Trigonal Cd3Mg2STe4 from first principles

This crystal was built from Cd3Hg2STe4 (R3m; itself made from CdTe by substitution) by replacing Hg by Mg.

Structure relaxed by r2SCAN in a DFT program. Also run on that structure: the hybrid HSE06.

Computing times, on virtual CPUs of a shared AMD EPYC server
Method | k-points | One run
r2SCAN | 7×7×7 | 3.4 min on 1 CPU
HSE06 | 4×4×4 | 62 s on 4 CPUs
One run is the wall time to compute the 10-atom cell from scratch, at fixed geometry with those k-points, plus any analysis of its bands, orbitals and charges, which differs between methods.

In a related crystal, the mean lattice thermal conductivity at 300 K still moved with a new fit of force constants to other supercells, with denser k-meshes, and a denser mesh of phonons. Spin-orbit coupling is left out of the properties listed below, though the crystal holds Te. The formation energy's elemental references include the S8 molecule. For the thermal conductivity, force constants were fitted to randomly displaced supercells, with k-meshes of their own, for the phonons' Boltzmann equation with three-phonon, four-phonon and isotope scattering. The crystal is perfect, ordered and at its 0 K volume, and conduction and scattering by electrons are left out. With r2SCAN or PBEsol, half of about 90 measured crystals came within a fifth and nine in ten within a factor of 2, not counting the softest and most anharmonic, for which no value is given. A random alloy can conduct several times less than an ordered one, and tens of times less if its masses differ widely. A learned potential lacks long-range dipole forces, and is typically 10 to 25% from DFT.

Property | r2SCAN | HSE06
Band gap (eV) | 0.92 | 1.31
Formation energy (eV/atom) | −0.804 | n/a
Volume per atom (Å³) | 32.45 | n/a
Mean lattice thermal conductivity at 300 K (W/(m K)) | 3.48 | n/a

In r2SCAN the gap is direct; the valence edge is mainly Te p; the conduction edge is mainly Cd s. PBEsol in a DFT program disagrees on the band gap, giving 0.44 eV. The machine-learned potential PET-OMAD-S+D3(BJ) disagrees on the formation energy, giving −0.532 eV/atom.

At 0 K, r2SCAN finds no imaginary vibration at the zone centre.

The crystal is trigonal (R3m). Its primitive cell in JSON:
{"lattice_angstrom": [[2.2584, 3.9116, 0.0], [-2.2584, 3.9116, 0.0], [0.0, -2.6077, 18.3673]], "species": ["S", "Cd", "Cd", "Cd", "Te", "Te", "Te", "Te", "Mg", "Mg"], "fractional": [[0.0497, 0.0497, 0.1492], [0.3948, 0.3948, 0.1845], [0.2, 0.2, 0.5999], [0.6034, 0.6034, 0.8103], [0.4463, 0.4463, 0.3388], [0.8475, 0.8475, 0.5425], [0.2512, 0.2512, 0.7535], [0.6547, 0.6547, 0.9642], [0.0055, 0.0055, 0.0166], [0.7968, 0.7968, 0.3905]]}